Relaxed structures: RuPt

Shear strain was applied to RuPt between [100] and [001]. The strain is the decrease of the right angle between them, in hundredths of a radian. Only the atoms relaxed in the strained cells.

RuPt (P4/mmm), relaxed in vdW-DF3-opt2 (Quantum ESPRESSO):
{"group": "P4/mmm", "cell": {"a": 2.717, "c": 3.899}, "sites": [["Pt", "1d", 0.5, 0.5, 0.5], ["Ru", "1a", 0, 0, 0]]}

RuPt (P4/mmm), +1.8% shear strain between [100] and [001], relaxed in r2SCAN (our DFT code):
{"group": "P2/m", "cell": {"a": 2.712, "b": 2.712, "c": 3.902, "beta": 91.03}, "sites": [["Pt", "1h", 0.5, 0.5, 0.5], ["Ru", "1a", 0, 0, 0]]}

RuPt (P4/mmm), +1.8% shear strain between [100] and [001], relaxed in PBEsol (VASP):
{"group": "P2/m", "cell": {"a": 2.699, "b": 2.699, "c": 3.876, "beta": 91.03}, "sites": [["Pt", "1h", 0.5, 0.5, 0.5], ["Ru", "1a", 0, 0, 0]]}

RuPt (P4/mmm), +1.8% shear strain between [100] and [001], relaxed in LDA (our DFT code):
{"group": "P2/m", "cell": {"a": 2.685, "b": 2.684, "c": 3.852, "beta": 91.03}, "sites": [["Pt", "1h", 0.5, 0.5, 0.5], ["Ru", "1a", 0, 0, 0]]}

RuPt (P4/mmm), +1.8% shear strain between [100] and [001], relaxed in vdW-DF3-opt2 (Quantum ESPRESSO):
{"group": "P2/m", "cell": {"a": 2.718, "b": 2.717, "c": 3.899, "beta": 91.03}, "sites": [["Pt", "1h", 0.5, 0.5, 0.5], ["Ru", "1a", 0, 0, 0]]}

RuPt (P4/mmm), +1.8% shear strain between [100] and [001], relaxed in SCAN (VASP):
{"group": "P2/m", "cell": {"a": 2.682, "b": 2.682, "c": 3.883, "beta": 91.03}, "sites": [["Pt", "1h", 0.5, 0.5, 0.5], ["Ru", "1a", 0, 0, 0]]}

RuPt (P4/mmm), +1.8% shear strain between [100] and [001], relaxed in HSE06 (our DFT code):
{"group": "P2/m", "cell": {"a": 2.697, "b": 2.697, "c": 3.882, "beta": 91.03}, "sites": [["Pt", "1h", 0.5, 0.5, 0.5], ["Ru", "1a", 0, 0, 0]]}

RuPt (P4/mmm), +1.8% shear strain between [100] and [001], relaxed in optB88-vdW (CP2K):
{"group": "P2/m", "cell": {"a": 2.743, "b": 2.743, "c": 3.94, "beta": 91.03}, "sites": [["Pt", "1h", 0.5, 0.5, 0.5], ["Ru", "1a", 0, 0, 0]]}

RuPt (P4/mmm), +3.6% shear strain between [100] and [001], relaxed in r2SCAN (our DFT code):
{"group": "P2/m", "cell": {"a": 2.712, "b": 2.712, "c": 3.903, "beta": 92.06}, "sites": [["Pt", "1h", 0.5, 0.5, 0.5], ["Ru", "1a", 0, 0, 0]]}

RuPt (P4/mmm), +3.6% shear strain between [100] and [001], relaxed in PBEsol (VASP):
{"group": "P2/m", "cell": {"a": 2.7, "b": 2.699, "c": 3.876, "beta": 92.06}, "sites": [["Pt", "1h", 0.5, 0.5, 0.5], ["Ru", "1a", 0, 0, 0]]}

RuPt (P4/mmm), +3.6% shear strain between [100] and [001], relaxed in LDA (our DFT code):
{"group": "P2/m", "cell": {"a": 2.685, "b": 2.684, "c": 3.853, "beta": 92.06}, "sites": [["Pt", "1h", 0.5, 0.5, 0.5], ["Ru", "1a", 0, 0, 0]]}

RuPt (P4/mmm), +3.6% shear strain between [100] and [001], relaxed in vdW-DF3-opt2 (Quantum ESPRESSO):
{"group": "P2/m", "cell": {"a": 2.718, "b": 2.717, "c": 3.9, "beta": 92.06}, "sites": [["Pt", "1h", 0.5, 0.5, 0.5], ["Ru", "1a", 0, 0, 0]]}

RuPt (P4/mmm), +3.6% shear strain between [100] and [001], relaxed in SCAN (VASP):
{"group": "P2/m", "cell": {"a": 2.682, "b": 2.682, "c": 3.884, "beta": 92.06}, "sites": [["Pt", "1h", 0.5, 0.5, 0.5], ["Ru", "1a", 0, 0, 0]]}

RuPt (P4/mmm), +3.6% shear strain between [100] and [001], relaxed in HSE06 (our DFT code):
{"group": "P2/m", "cell": {"a": 2.698, "b": 2.697, "c": 3.883, "beta": 92.06}, "sites": [["Pt", "1h", 0.5, 0.5, 0.5], ["Ru", "1a", 0, 0, 0]]}

RuPt (P4/mmm), +3.6% shear strain between [100] and [001], relaxed in optB88-vdW (CP2K):
{"group": "P2/m", "cell": {"a": 2.744, "b": 2.743, "c": 3.941, "beta": 92.06}, "sites": [["Pt", "1h", 0.5, 0.5, 0.5], ["Ru", "1a", 0, 0, 0]]}

RuPt (P4/mmm), +5.4% shear strain between [100] and [001], relaxed in r2SCAN (our DFT code):
{"group": "P2/m", "cell": {"a": 2.713, "b": 2.712, "c": 3.904, "beta": 93.09}, "sites": [["Pt", "1h", 0.5, 0.5, 0.5], ["Ru", "1a", 0, 0, 0]]}

RuPt (P4/mmm), +5.4% shear strain between [100] and [001], relaxed in PBEsol (VASP):
{"group": "P2/m", "cell": {"a": 2.7, "b": 2.699, "c": 3.877, "beta": 93.09}, "sites": [["Pt", "1h", 0.5, 0.5, 0.5], ["Ru", "1a", 0, 0, 0]]}

RuPt (P4/mmm), +5.4% shear strain between [100] and [001], relaxed in LDA (our DFT code):
{"group": "P2/m", "cell": {"a": 2.685, "b": 2.684, "c": 3.854, "beta": 93.09}, "sites": [["Pt", "1h", 0.5, 0.5, 0.5], ["Ru", "1a", 0, 0, 0]]}

RuPt (P4/mmm), +5.4% shear strain between [100] and [001], relaxed in vdW-DF3-opt2 (Quantum ESPRESSO):
{"group": "P2/m", "cell": {"a": 2.718, "b": 2.717, "c": 3.9, "beta": 93.09}, "sites": [["Pt", "1h", 0.5, 0.5, 0.5], ["Ru", "1a", 0, 0, 0]]}

RuPt (P4/mmm), +5.4% shear strain between [100] and [001], relaxed in SCAN (VASP):
{"group": "P2/m", "cell": {"a": 2.683, "b": 2.682, "c": 3.885, "beta": 93.09}, "sites": [["Pt", "1h", 0.5, 0.5, 0.5], ["Ru", "1a", 0, 0, 0]]}

RuPt (P4/mmm), +5.4% shear strain between [100] and [001], relaxed in HSE06 (our DFT code):
{"group": "P2/m", "cell": {"a": 2.698, "b": 2.697, "c": 3.884, "beta": 93.09}, "sites": [["Pt", "1h", 0.5, 0.5, 0.5], ["Ru", "1a", 0, 0, 0]]}

RuPt (P4/mmm), +5.4% shear strain between [100] and [001], relaxed in optB88-vdW (CP2K):
{"group": "P2/m", "cell": {"a": 2.744, "b": 2.743, "c": 3.941, "beta": 93.09}, "sites": [["Pt", "1h", 0.5, 0.5, 0.5], ["Ru", "1a", 0, 0, 0]]}
